Relaxed structures: MgO

Films of MgO with (001) faces were cut to different thicknesses. Each has the bulk's composition, and bare surfaces. The in-plane lattice was held at the bulk's, and all atoms relaxed.

The (001) surface of MgO (Fm-3m), 4.2 Å film, relaxed in LDA (VASP):
4
Lattice="2.9429 0 0 0 2.9429 0 0 0 15.0809" pbc="T T F"
O 0 0 6.472
Mg 1.471 1.471 6.522
Mg 0 0 8.559
O 1.471 1.471 8.609
